Relaxed structures from a DFT study of interstitial Mg in GaAs (F-43m)

They can include metastable forms and reference structures, such as a clean host or a free molecule. Learned potentials proposed many of the starting structures, and made any amorphous part.

A periodic cell (As27Ga27Mg), relaxed in DD-RSH-CAM:
55
Lattice="-8.502 0 8.502 0 8.502 8.502 -8.502 8.502 0" pbc="T T T"
Ga -5.672 2.857 2.832
Ga -8.532 5.706 2.864
As -4.26 4.29 4.243
As -9.946 9.942 4.235
As -7.088 7.128 4.262
Ga -8.545 8.523 5.646
Ga -8.513 2.845 5.666
Ga -2.851 2.859 5.656
Ga -5.68 5.695 5.671
Ga -11.211 5.726 5.795
Ga -5.804 10.956 5.923
As -9.97 12.847 7.04
As -7.077 4.25 7.081
As -9.862 7.137 7.138
As -4.277 7.128 7.084
As -12.768 9.941 7.069
As -7.368 9.805 7.334
Ga -8.505 0.009 8.502
Ga -11.334 2.845 8.494
Ga -8.498 5.632 8.51
Ga -14.134 5.712 8.477
Ga -2.887 5.697 8.524
Ga -11.349 8.525 8.467
Ga -5.678 8.513 8.523
Ga -14.162 11.354 8.523
Ga -8.517 11.551 8.492
As -9.668 9.808 9.658
As -9.921 4.247 9.933
As -12.736 7.13 9.923
As -7.111 7.097 9.896
As -15.59 9.929 9.918
As -4.259 9.94 9.918
As -7.054 12.845 9.947
As -9.936 15.604 9.918
As -12.697 12.698 9.976
Ga -5.772 5.68 11.247
Ga -11.116 10.975 11.17
Ga -11.33 5.695 11.33
Ga -14.158 8.541 11.348
Ga -8.475 8.507 11.337
Ga -2.859 8.497 11.337
Ga -16.983 11.351 11.351
As -9.913 7.121 12.736
As -9.961 12.718 12.725
As -7.08 9.937 12.753
As -12.736 9.976 12.762
Mg -12.737 12.58 12.778
As -15.528 12.679 12.827
As -12.75 15.526 12.756
Ga -8.475 5.688 14.127
Ga -11.342 8.518 14.163
Ga -5.662 8.494 14.153
As -9.919 9.925 15.587
As -12.773 12.725 15.551
As -15.588 15.604 15.577

A periodic cell (As27Ga27Mg, charge -2), relaxed in DD-RSH-CAM:
55
Lattice="-8.502 0 8.502 0 8.502 8.502 -8.502 8.502 0" pbc="T T T"
Ga -8.497 8.525 0.038
Ga -5.699 2.913 2.832
Ga -8.555 5.718 2.932
Ga -8.494 11.371 2.884
As -4.281 4.36 4.25
As -7.131 7.187 4.303
As -9.975 9.968 4.265
Ga -5.635 0.007 5.641
Ga -2.86 2.925 5.67
Ga -5.72 5.74 5.697
Ga -2.849 8.54 5.695
Ga -8.568 8.555 5.702
Ga -11.213 5.592 5.795
Ga -5.877 10.873 5.925
As -9.998 12.951 7.045
As -7.092 4.243 7.085
As -9.919 7.095 7.114
As -4.317 7.172 7.11
As -12.763 9.974 7.063
As -7.437 9.836 7.423
Ga -8.517 5.63 8.513
Ga -14.098 5.74 8.485
Ga -11.33 8.562 8.468
Ga -14.159 11.36 8.539
Ga -2.865 11.36 8.506
Ga -8.515 11.695 8.514
Ga -2.915 5.753 8.572
Ga -5.716 8.542 8.567
As -9.583 9.821 9.583
As -9.945 4.253 9.948
As -7.114 7.065 9.929
As -12.723 7.204 9.917
As -15.601 9.966 9.944
As -4.279 9.963 9.949
As -12.675 12.663 9.983
As -7.052 12.963 9.976
As -9.948 15.648 9.964
Ga -11.151 10.791 11.129
Ga -5.767 5.619 11.261
Ga -11.335 5.747 11.322
Ga -8.464 8.546 11.33
Ga -14.179 8.545 11.368
Ga -2.896 8.504 11.39
As -9.924 7.184 12.728
As -9.992 12.642 12.662
As -12.78 9.946 12.793
As -7.075 9.963 12.759
Mg -12.737 12.514 12.764
As -12.755 15.466 12.78
As -15.546 12.677 12.868
Ga -8.47 5.756 14.128
Ga -8.531 11.351 14.164
As -9.921 9.946 15.618
As -12.84 12.684 15.551
As -15.571 15.659 15.59

A periodic cell (As27Ga27Mg, charge -1, net moment 1 μB), relaxed in DD-RSH-CAM:
55
Lattice="-8.502 0 8.502 0 8.502 8.502 -8.502 8.502 0" pbc="T T T"
Ga -5.681 2.869 2.822
Ga -8.523 5.696 2.882
As -4.266 4.31 4.237
As -9.956 9.945 4.24
As -7.095 7.15 4.266
Ga -2.852 2.879 5.654
Ga -5.691 5.711 5.671
Ga -8.549 8.524 5.656
Ga -11.21 5.659 5.794
Ga -5.817 10.924 5.922
As -9.97 12.87 7.04
As -7.079 4.247 7.072
As -9.882 7.115 7.117
As -4.282 7.14 7.083
As -12.761 9.946 7.058
As -7.385 9.805 7.351
Ga -8.503 5.628 8.502
Ga -14.118 5.703 8.482
Ga -2.886 5.715 8.537
Ga -16.994 8.508 8.516
Ga -11.338 8.527 8.46
Ga -5.684 8.516 8.532
Ga -14.157 11.354 8.518
Ga -8.506 11.582 8.499
As -9.652 9.813 9.639
As -9.927 4.245 9.931
As -7.109 7.08 9.901
As -12.73 7.151 9.913
As -15.585 9.943 9.922
As -4.261 9.942 9.922
As -9.929 15.614 9.933
As -12.693 12.689 9.972
As -7.05 12.879 9.95
Ga -11.121 10.941 11.158
Ga -11.329 5.71 11.32
Ga -5.766 5.658 11.255
Ga -14.155 8.54 11.35
Ga -8.468 8.514 11.33
Ga -2.866 8.488 11.347
Ga -16.986 11.352 11.358
As -9.913 7.134 12.732
As -7.076 9.942 12.749
As -9.964 12.699 12.696
As -12.742 9.969 12.759
Mg -12.736 12.561 12.782
As -15.532 12.67 12.836
As -12.744 15.5 12.764
Ga -8.464 5.706 14.128
Ga -14.156 16.99 14.146
Ga -11.338 8.529 14.168
Ga -8.517 11.345 14.158
As -9.909 9.928 15.596
As -12.797 12.707 15.553
As -15.575 15.616 15.583
Ga -11.342 11.343 16.994

A periodic cell (As27Ga27Mg, charge +2), relaxed in HSE06:
55
Lattice="-8.502 0 8.502 0 8.502 8.502 -8.502 8.502 0" pbc="T T T"
Ga -0.073 0.045 0.052
Ga -2.78 2.752 0.06
Ga -5.675 5.661 0.102
Ga -2.788 0.045 2.766
Ga -0.08 2.752 2.761
Ga -2.86 5.649 2.84
Ga -5.686 8.475 2.843
As -4.265 4.239 4.248
As -7.091 7.064 4.25
As -9.929 9.898 4.268
Ga -5.682 0.106 5.659
Ga -2.855 2.832 5.656
Ga -5.68 5.649 5.662
Ga -11.241 5.661 5.666
Ga -0.123 5.66 5.652
Ga -8.497 8.474 5.657
Ga -2.862 8.477 5.664
Ga -5.681 11.222 5.66
As -7.095 4.239 7.075
As -9.913 7.094 7.099
As -4.266 7.065 7.072
As -12.745 9.927 7.098
As -7.11 9.892 7.092
As -9.946 12.727 7.091
Ga -5.686 2.832 8.485
Ga -8.501 5.649 8.479
Ga -2.857 5.659 8.483
Ga -11.341 8.501 8.502
Ga -5.673 8.475 8.477
Ga -8.513 11.326 8.495
As -9.93 4.263 9.911
As -12.743 7.095 9.932
As -7.119 7.096 9.89
As -15.577 9.9 9.913
As -9.932 9.922 9.909
As -4.287 9.902 9.912
As -12.753 12.727 9.895
As -7.109 12.729 9.927
As -9.93 15.552 9.913
Ga -5.688 5.66 11.216
Ga -8.523 8.503 11.316
Ga -11.348 11.326 11.326
Ga -5.675 11.337 11.338
Ga -8.502 14.162 11.341
As -9.95 7.096 12.722
As -12.751 9.893 12.73
As -7.118 9.929 12.724
As -15.645 12.696 12.697
As -9.917 12.729 12.732
As -12.731 15.613 12.71
Ga -8.506 11.337 14.165
Mg -14.183 14.156 14.162
As -9.931 9.902 15.556
As -12.716 12.695 15.629
As -15.634 15.613 15.614

A periodic cell (As27Ga27Mg, charge +1, atomic moments summing to 0.5 μB), relaxed in HSE06:
55
Lattice="-8.502 0 8.502 0 8.502 8.502 -8.502 8.502 0" pbc="T T T"
Ga -2.821 2.823 0.003
Ga -8.502 8.5 0.003
Ga -5.669 2.846 2.835
Ga -8.51 5.685 2.828
Ga -2.837 5.676 2.839
Ga -8.498 11.328 2.831
As -4.256 4.264 4.248
As -7.082 7.092 4.25
As -9.934 9.931 4.246
Ga -8.516 8.508 5.63
Ga -8.503 2.824 5.68
Ga -2.844 2.848 5.663
Ga -5.668 5.677 5.665
Ga -11.214 5.767 5.793
Ga -5.787 11.151 5.822
As -7.077 4.249 7.079
As -4.254 7.092 7.081
As -12.76 9.929 7.075
As -9.933 12.774 7.072
As -9.851 7.154 7.154
As -7.211 9.838 7.199
Ga -8.501 5.619 8.506
Ga -14.175 5.686 8.498
Ga -2.834 5.679 8.503
Ga -11.374 8.508 8.494
Ga -5.639 8.503 8.509
Ga -14.177 11.329 8.505
Ga -8.508 11.398 8.499
As -9.803 9.839 9.802
As -9.926 4.248 9.932
As -12.754 7.092 9.927
As -7.14 7.135 9.867
As -15.591 9.92 9.916
As -4.252 9.929 9.926
As -12.739 12.739 9.935
As -7.078 12.774 9.927
As -9.924 15.592 9.917
Ga -5.775 5.751 11.232
Ga -11.194 11.155 11.21
Ga -14.176 8.516 11.332
Ga -2.831 8.503 11.328
Ga -8.494 8.501 11.371
As -9.92 7.088 12.756
As -12.746 9.948 12.761
As -7.078 9.929 12.757
As -15.57 12.733 12.773
Mg -12.746 12.69 12.764
As -9.933 12.743 12.752
As -12.748 15.571 12.757
Ga -8.498 5.676 14.174
Ga -11.326 8.507 14.18
Ga -5.676 8.501 14.176
As -9.913 9.916 15.594
As -12.752 12.744 15.579
As -15.59 15.593 15.587

A periodic cell (As27Ga27Mg, charge +1, atomic moments summing to 0.5 μB), relaxed in HSE06:
55
Lattice="-8.502 0 8.502 0 8.502 8.502 -8.502 8.502 0" pbc="T T T"
Ga -0.083 0.021 0.076
Ga -2.775 2.743 0.066
Ga -5.681 5.659 0.082
Ga -2.756 0.021 2.76
Ga -0.073 2.748 2.766
Ga -2.857 5.654 2.836
Ga -5.691 8.49 2.831
As -4.267 4.24 4.246
As -7.097 7.074 4.242
As -9.931 9.909 4.252
Ga -2.855 2.823 5.654
Ga -11.259 5.662 5.657
Ga -5.683 5.659 5.658
Ga -0.097 5.667 5.658
Ga -8.507 8.489 5.65
Ga -2.852 8.491 5.67
Ga -5.68 11.238 5.662
As -7.096 4.24 7.071
As -9.917 7.094 7.089
As -4.266 7.074 7.074
As -12.766 9.91 7.075
As -7.109 9.896 7.09
As -9.949 12.733 7.085
Ga -5.687 2.824 8.482
Ga -8.505 5.655 8.481
Ga -2.851 5.666 8.49
Ga -11.349 8.502 8.493
Ga -5.669 8.49 8.489
Ga -8.517 11.332 8.495
As -9.928 4.265 9.913
As -12.752 7.093 9.927
As -7.113 7.094 9.893
As -15.591 9.908 9.908
As -9.934 9.917 9.908
As -4.269 9.899 9.923
As -12.761 12.734 9.893
As -7.106 12.729 9.931
As -9.929 15.564 9.912
Ga -5.686 5.667 11.244
Ga -8.52 8.502 11.323
Ga -11.349 11.333 11.322
Ga -5.675 11.321 11.337
Ga -8.511 14.164 11.331
As -9.949 7.094 12.73
As -12.753 9.898 12.732
As -7.104 9.912 12.74
As -15.655 12.7 12.69
As -9.914 12.73 12.734
As -12.719 15.627 12.689
Ga -5.686 8.522 14.156
Ga -8.508 11.323 14.166
Mg -14.18 14.161 14.164
As -9.923 9.902 15.573
As -12.705 12.693 15.639
As -15.651 15.626 15.629

A periodic cell (As27Ga27Mg), relaxed in HSE06:
55
Lattice="-8.502 0 8.502 0 8.502 8.502 -8.502 8.502 0" pbc="T T T"
Ga -5.673 2.856 2.831
Ga -8.53 5.708 2.861
As -4.261 4.29 4.243
As -9.943 9.941 4.24
As -7.089 7.128 4.263
Ga -8.511 2.845 5.668
Ga -2.85 2.859 5.657
Ga -5.68 5.696 5.671
Ga -8.545 8.521 5.653
Ga -11.21 5.727 5.796
Ga -5.806 10.953 5.923
As -9.964 12.839 7.045
As -7.078 4.252 7.082
As -9.866 7.134 7.135
As -4.277 7.128 7.084
As -12.763 9.939 7.071
As -7.369 9.802 7.335
Ga -8.505 0.01 8.502
Ga -11.333 2.845 8.495
Ga -8.499 5.637 8.509
Ga -14.136 5.714 8.478
Ga -2.884 5.699 8.522
Ga -11.343 8.523 8.467
Ga -5.683 8.512 8.525
Ga -14.165 11.351 8.52
Ga -8.515 11.539 8.493
As -9.667 9.807 9.656
As -9.921 4.249 9.932
As -12.736 7.13 9.922
As -7.109 7.095 9.898
As -15.59 9.928 9.918
As -4.261 9.939 9.917
As -7.056 12.839 9.944
As -9.936 15.605 9.918
As -12.704 12.701 9.969
Ga -5.772 5.684 11.246
Ga -11.113 10.972 11.17
Ga -11.329 5.696 11.33
Ga -14.159 8.541 11.348
Ga -8.474 8.506 11.331
Ga -2.856 8.501 11.336
Ga -16.986 11.35 11.348
As -9.913 7.122 12.736
As -9.956 12.722 12.729
As -7.082 9.935 12.751
As -12.738 9.976 12.76
Mg -12.738 12.58 12.777
As -15.535 12.686 12.819
As -12.75 15.533 12.756
Ga -8.478 5.69 14.13
Ga -11.342 8.522 14.162
Ga -5.663 8.498 14.156
As -9.917 9.925 15.588
As -12.77 12.728 15.556
As -15.588 15.605 15.577

A periodic cell (As27Ga27Mg, charge -2), relaxed in HSE06:
55
Lattice="-8.502 0 8.502 0 8.502 8.502 -8.502 8.502 0" pbc="T T T"
Ga -2.862 2.855 0.007
Ga -8.5 8.527 0.036
Ga -5.696 2.916 2.835
Ga -2.883 0.005 2.883
Ga -8.553 5.719 2.923
Ga -8.495 11.364 2.882
As -4.278 4.358 4.254
As -7.131 7.185 4.299
As -9.971 9.97 4.268
Ga -2.856 2.922 5.675
Ga -5.718 5.739 5.697
Ga -14.142 8.509 5.653
Ga -8.571 8.546 5.704
Ga -11.22 5.607 5.789
Ga -5.878 10.877 5.924
As -9.995 12.94 7.047
As -7.092 4.243 7.089
As -9.921 7.09 7.111
As -4.314 7.173 7.109
As -12.761 9.974 7.066
As -7.436 9.828 7.421
Ga -8.518 5.632 8.514
Ga -14.103 5.739 8.489
Ga -11.327 8.551 8.467
Ga -14.159 11.354 8.539
Ga -8.519 11.676 8.513
Ga -2.91 5.751 8.565
Ga -5.715 8.539 8.568
As -9.585 9.811 9.585
As -9.943 4.253 9.948
As -7.111 7.064 9.929
As -12.729 7.202 9.918
As -15.603 9.96 9.941
As -4.281 9.963 9.952
As -12.685 12.674 9.973
As -7.06 12.946 9.968
As -9.948 15.648 9.958
Ga -11.151 10.801 11.126
Ga -5.765 5.631 11.264
Ga -11.335 5.747 11.325
Ga -8.462 8.537 11.33
Ga -14.175 8.551 11.373
As -9.923 7.182 12.732
As -9.983 12.652 12.673
As -12.779 9.959 12.794
As -7.074 9.961 12.756
Mg -12.739 12.525 12.762
As -12.758 15.488 12.776
As -15.556 12.684 12.858
Ga -8.473 5.753 14.135
Ga -11.353 8.546 14.193
Ga -8.528 11.349 14.167
As -9.922 9.944 15.617
As -12.832 12.69 15.558
As -15.576 15.658 15.592

A periodic cell (As27Ga27Mg, charge -1, atomic moments summing to 0.5 μB), relaxed in HSE06:
55
Lattice="-8.502 0 8.502 0 8.502 8.502 -8.502 8.502 0" pbc="T T T"
Ga -5.679 2.871 2.824
Ga -8.523 5.697 2.877
As -4.265 4.309 4.239
As -9.952 9.945 4.245
As -7.097 7.148 4.264
Ga -2.849 2.878 5.657
Ga -5.69 5.711 5.671
Ga -8.55 8.52 5.662
Ga -11.215 5.667 5.789
Ga -5.819 10.923 5.92
As -9.966 12.863 7.044
As -7.08 4.246 7.075
As -9.887 7.111 7.114
As -4.281 7.139 7.084
As -12.757 9.945 7.061
As -7.385 9.802 7.353
Ga -8.504 5.631 8.502
Ga -14.12 5.704 8.485
Ga -2.881 5.715 8.533
Ga -16.996 8.51 8.514
Ga -11.333 8.524 8.46
Ga -5.687 8.514 8.533
Ga -14.158 11.349 8.518
Ga -8.508 11.568 8.498
As -9.65 9.809 9.639
As -9.926 4.246 9.93
As -7.107 7.079 9.903
As -12.731 7.15 9.913
As -15.586 9.939 9.921
As -4.263 9.941 9.923
As -7.056 12.868 9.945
As -9.929 15.615 9.931
As -12.699 12.694 9.964
Ga -11.122 10.939 11.157
Ga -11.329 5.71 11.321
Ga -5.765 5.664 11.255
Ga -8.467 8.511 11.326
Ga -2.86 8.494 11.346
Ga -14.152 8.542 11.352
Ga -16.987 11.348 11.356
As -9.912 7.134 12.732
As -7.076 9.94 12.747
As -9.959 12.703 12.703
As -12.741 9.974 12.759
Mg -12.738 12.565 12.779
As -15.54 12.677 12.828
As -12.747 15.515 12.761
Ga -8.468 5.707 14.134
Ga -11.339 8.531 14.166
Ga -8.516 11.343 14.16
Ga -14.158 16.995 14.153
As -9.91 9.926 15.595
As -12.791 12.711 15.557
As -15.576 15.616 15.585
Ga -11.34 11.343 16.995

A periodic cell (As27Ga27Mg, charge +2), relaxed in DD-RSH-CAM:
55
Lattice="-8.502 0 8.502 0 8.502 8.502 -8.502 8.502 0" pbc="T T T"
Ga -0.06 0.037 0.048
Ga -2.78 2.749 0.053
Ga -5.686 5.661 0.084
Ga -2.792 0.029 2.776
Ga -0.08 2.741 2.753
Ga -5.67 2.837 2.837
Ga -8.501 5.666 2.837
Ga -2.851 5.658 2.833
Ga -5.676 8.489 2.836
As -4.259 4.246 4.248
As -7.091 7.078 4.246
As -9.937 9.899 4.265
Ga -0.128 5.654 5.646
Ga -5.688 11.227 5.647
Ga -5.696 0.087 5.66
Ga -8.502 2.837 5.671
Ga -2.849 2.834 5.663
Ga -11.268 5.65 5.659
Ga -5.676 5.664 5.661
Ga -8.502 8.485 5.659
Ga -2.851 8.491 5.667
As -7.09 4.245 7.081
As -9.923 7.085 7.087
As -4.26 7.075 7.076
As -12.752 9.918 7.09
As -7.108 9.898 7.093
As -9.942 12.728 7.098
Ga -5.673 2.835 8.489
Ga -8.505 5.656 8.485
Ga -2.848 5.665 8.491
Ga -11.342 8.496 8.497
Ga -5.669 8.486 8.486
Ga -8.511 11.325 8.504
As -9.931 4.259 9.909
As -12.751 7.09 9.922
As -7.116 7.097 9.893
As -15.572 9.901 9.904
As -9.929 9.91 9.913
As -4.279 9.902 9.92
As -12.744 12.729 9.902
As -7.108 12.732 9.929
As -9.926 15.557 9.914
Ga -5.701 5.644 11.219
Ga -8.511 8.5 11.33
Ga -11.334 11.328 11.33
As -9.95 7.101 12.724
As -12.745 9.9 12.731
As -7.114 9.933 12.729
As -15.657 12.692 12.696
As -9.913 12.734 12.737
As -12.753 15.6 12.709
Mg -14.197 14.145 14.157
As -9.921 9.902 15.561
As -12.732 12.69 15.624
As -15.644 15.599 15.602

A periodic cell (As27Ga27Mg, charge +1, atomic moments summing to 0.5 μB), relaxed in DD-RSH-CAM:
55
Lattice="-8.502 0 8.502 0 8.502 8.502 -8.502 8.502 0" pbc="T T T"
Ga -5.678 5.678 -0.001
Ga -5.667 2.835 2.836
Ga -8.508 5.674 2.834
Ga -2.838 5.665 2.836
Ga -11.332 8.503 2.833
As -9.922 9.932 4.246
As -4.253 4.253 4.252
As -7.079 7.086 4.253
Ga -8.504 8.506 5.637
Ga -5.67 0.002 5.669
Ga -2.835 2.839 5.67
Ga -5.665 5.666 5.667
Ga -11.225 5.766 5.793
Ga -5.774 11.152 5.828
As -7.083 4.251 7.082
As -4.253 7.089 7.08
As -9.857 7.16 7.146
As -12.758 9.929 7.082
As -9.928 12.772 7.076
As -7.202 9.841 7.197
Ga -11.328 2.833 8.494
Ga -8.498 5.644 8.497
Ga -2.835 5.673 8.506
Ga -11.369 8.506 8.501
Ga -5.638 8.504 8.503
Ga -0.002 8.503 8.501
Ga -14.167 11.343 8.509
Ga -8.512 11.382 8.504
As -9.815 9.839 9.812
As -9.919 4.257 9.917
As -12.754 7.087 9.926
As -7.14 7.146 9.866
As -15.587 9.926 9.914
As -4.246 9.928 9.92
As -7.081 12.764 9.929
As -9.922 15.59 9.921
As -12.736 12.745 9.95
Ga -5.785 5.755 11.237
Ga -11.202 11.15 11.222
Ga -8.494 2.839 11.332
Ga -14.176 8.511 11.332
Ga -8.501 8.505 11.365
As -9.924 7.088 12.748
As -9.947 12.748 12.749
As -12.752 9.947 12.761
As -7.084 9.928 12.757
As -15.563 12.731 12.782
Mg -12.751 12.693 12.765
As -12.751 15.567 12.755
Ga -8.5 5.675 14.17
Ga -11.332 8.504 14.172
Ga -8.509 11.338 14.17
As -9.916 9.921 15.585
As -12.758 12.75 15.574
As -15.587 15.594 15.584

A periodic cell (As27Ga27Mg, charge +1, atomic moments summing to 0.5 μB), relaxed in DD-RSH-CAM:
55
Lattice="-8.502 0 8.502 0 8.502 8.502 -8.502 8.502 0" pbc="T T T"
Ga -0.084 0.016 0.071
Ga -2.778 2.736 0.056
Ga -5.693 5.66 0.062
Ga -2.766 0.013 2.757
Ga -0.078 2.735 2.755
Ga -2.848 5.663 2.829
Ga -5.68 8.495 2.828
As -4.259 4.247 4.246
As -7.094 7.083 4.244
As -9.937 9.901 4.249
Ga -11.287 5.651 5.65
Ga -5.687 11.247 5.649
Ga -2.844 2.828 5.658
Ga -5.677 5.666 5.662
Ga -0.093 5.667 5.654
Ga -8.512 8.491 5.658
Ga -2.845 8.498 5.67
As -7.092 4.245 7.08
As -9.929 7.08 7.08
As -4.26 7.079 7.079
As -12.763 9.913 7.077
As -7.106 9.9 7.088
As -9.942 12.736 7.09
Ga -5.678 2.825 8.494
Ga -8.509 5.658 8.49
Ga -2.844 5.666 8.497
Ga -11.347 8.497 8.493
Ga -5.67 8.493 8.495
Ga -8.514 11.329 8.5
As -9.934 4.259 9.908
As -12.76 7.086 9.916
As -7.11 7.091 9.899
As -15.589 9.9 9.901
As -9.929 9.908 9.913
As -4.273 9.903 9.924
As -12.755 12.736 9.903
As -7.108 12.735 9.927
As -9.927 15.563 9.915
Ga -5.693 5.655 11.255
Ga -8.505 8.502 11.336
Ga -11.339 11.33 11.327
Ga -5.67 11.334 11.335
Ga -8.507 14.168 11.336
As -9.946 7.096 12.732
As -12.752 9.901 12.734
As -7.094 9.92 12.746
As -15.667 12.695 12.687
As -9.915 12.735 12.736
As -12.735 15.622 12.69
Ga -5.685 8.52 14.164
Ga -8.504 11.332 14.169
Mg -14.192 14.156 14.159
As -9.916 9.904 15.569
As -12.721 12.689 15.634
As -15.656 15.623 15.618

A periodic cell (As27Ga27Mg), relaxed in DD-RSH-CAM:
55
Lattice="-8.502 0 8.502 0 8.502 8.502 -8.502 8.502 0" pbc="T T T"
Ga -5.668 2.84 2.836
Ga -8.526 5.694 2.867
As -9.929 9.931 4.249
As -4.252 4.268 4.252
As -7.084 7.118 4.271
Ga -8.507 2.84 5.668
Ga -2.835 2.841 5.67
Ga -5.669 5.68 5.672
Ga -8.521 8.514 5.665
Ga -11.21 5.712 5.806
Ga -5.813 10.963 5.891
As -9.968 12.849 7.043
As -7.084 4.259 7.083
As -9.873 7.143 7.135
As -4.273 7.124 7.082
As -12.756 9.93 7.078
As -7.353 9.826 7.329
Ga -8.498 0.014 8.501
Ga -11.334 2.841 8.501
Ga -5.668 2.843 8.508
Ga -14.142 5.686 8.484
Ga -8.5 5.657 8.503
Ga -2.87 5.702 8.527
Ga -11.34 8.518 8.492
Ga -5.67 8.518 8.512
Ga -8.509 11.57 8.485
As -9.677 9.842 9.665
As -9.918 4.26 9.923
As -12.735 7.114 9.921
As -7.123 7.128 9.888
As -15.586 9.929 9.923
As -4.253 9.93 9.922
As -9.917 15.604 9.919
As -12.728 12.723 9.96
As -7.053 12.834 9.959
Ga -11.153 11.007 11.146
Ga -5.787 5.716 11.234
Ga -8.496 2.845 11.342
Ga -11.334 5.679 11.336
Ga -14.162 8.519 11.343
Ga -8.495 8.518 11.336
Ga -11.342 16.998 11.341
As -9.916 7.115 12.733
As -12.738 9.976 12.748
As -9.965 12.712 12.728
As -7.08 9.929 12.753
Mg -12.752 12.593 12.766
As -15.537 12.697 12.803
As -12.745 15.535 12.763
Ga -8.48 5.684 14.137
Ga -11.341 8.516 14.161
Ga -14.168 16.995 14.168
As -12.774 12.714 15.548
As -9.921 9.926 15.587
As -15.588 15.593 15.589

A periodic cell (As27Ga27Mg, charge -2), relaxed in DD-RSH-CAM:
55
Lattice="-8.502 0 8.502 0 8.502 8.502 -8.502 8.502 0" pbc="T T T"
Ga -2.853 2.86 0.012
Ga -5.706 2.89 2.84
Ga -2.871 0.019 2.87
Ga -8.56 5.722 2.909
Ga -5.682 8.537 2.862
As -4.282 4.325 4.269
As -7.133 7.176 4.299
As -9.962 9.972 4.268
Ga -5.66 0.001 5.659
Ga -2.862 2.885 5.689
Ga -5.708 5.737 5.692
Ga -2.855 8.528 5.677
Ga -8.543 8.563 5.695
Ga -11.19 5.64 5.787
Ga -5.838 10.909 5.961
As -7.099 4.272 7.085
As -9.909 7.133 7.115
As -4.308 7.168 7.112
As -12.769 9.953 7.081
As -10.002 12.919 7.055
As -7.419 9.851 7.411
Ga -8.506 0.033 8.516
Ga -5.673 2.86 8.521
Ga -14.118 5.723 8.49
Ga -8.511 5.674 8.512
Ga -11.345 8.537 8.498
Ga -8.517 11.669 8.522
Ga -2.906 5.746 8.568
Ga -5.705 8.55 8.55
As -9.601 9.816 9.595
As -9.937 4.277 9.94
As -7.103 7.091 9.933
As -12.736 7.176 9.931
As -15.602 9.962 9.934
As -4.28 9.966 9.947
As -9.942 15.66 9.942
As -12.697 12.671 9.974
As -7.061 12.942 9.981
Ga -11.163 10.804 11.122
Ga -5.757 5.643 11.258
Ga -11.351 5.713 11.341
Ga -8.495 8.526 11.336
Ga -8.5 2.867 11.365
As -9.926 7.149 12.739
As -9.987 12.656 12.672
As -7.09 9.946 12.755
As -12.791 9.959 12.791
Mg -12.725 12.533 12.769
As -15.537 12.671 12.847
As -12.751 15.505 12.774
Ga -8.473 5.71 14.139
Ga -8.521 11.355 14.168
As -9.937 9.95 15.6
As -12.798 12.719 15.557
As -15.593 15.642 15.594

A periodic cell (As27Ga27Mg, charge -1, atomic moments summing to 0.5 μB), relaxed in DD-RSH-CAM:
55
Lattice="-8.502 0 8.502 0 8.502 8.502 -8.502 8.502 0" pbc="T T T"
Ga -5.677 2.848 2.827
Ga -8.521 5.689 2.872
As -4.257 4.277 4.249
As -9.936 9.937 4.245
As -7.091 7.135 4.269
Ga -2.836 2.848 5.67
Ga -5.677 5.691 5.668
Ga -8.523 8.52 5.665
Ga -11.195 5.67 5.809
Ga -5.805 10.927 5.919
As -9.97 12.861 7.044
As -7.086 4.26 7.076
As -9.882 7.138 7.123
As -4.281 7.133 7.082
As -12.76 9.935 7.071
As -7.377 9.824 7.35
Ga -8.501 0.012 8.498
Ga -5.67 2.846 8.509
Ga -14.136 5.681 8.481
Ga -8.502 5.659 8.502
Ga -2.875 5.712 8.533
Ga -11.34 8.521 8.488
Ga -5.679 8.521 8.518
Ga -8.497 11.601 8.501
As -9.664 9.842 9.647
As -9.925 4.26 9.923
As -12.737 7.128 9.912
As -7.112 7.108 9.9
As -15.591 9.934 9.918
As -4.257 9.933 9.924
As -9.917 15.614 9.921
As -12.718 12.708 9.96
As -7.045 12.87 9.962
Ga -5.771 5.689 11.25
Ga -11.135 10.983 11.152
Ga -11.34 5.688 11.329
Ga -14.162 8.521 11.343
Ga -8.491 8.519 11.329
Ga -16.995 11.35 11.343
Ga -11.345 16.993 11.343
As -9.917 7.122 12.727
As -7.078 9.931 12.75
As -12.744 9.973 12.743
As -9.962 12.71 12.71
Mg -12.737 12.576 12.783
As -15.532 12.675 12.818
As -12.738 15.518 12.768
Ga -8.473 5.689 14.131
Ga -11.345 8.519 14.158
Ga -8.51 11.343 14.161
Ga -14.164 16.987 14.162
As -12.786 12.713 15.55
As -9.924 9.932 15.584
As -15.588 15.603 15.586
Ga -11.342 11.344 17
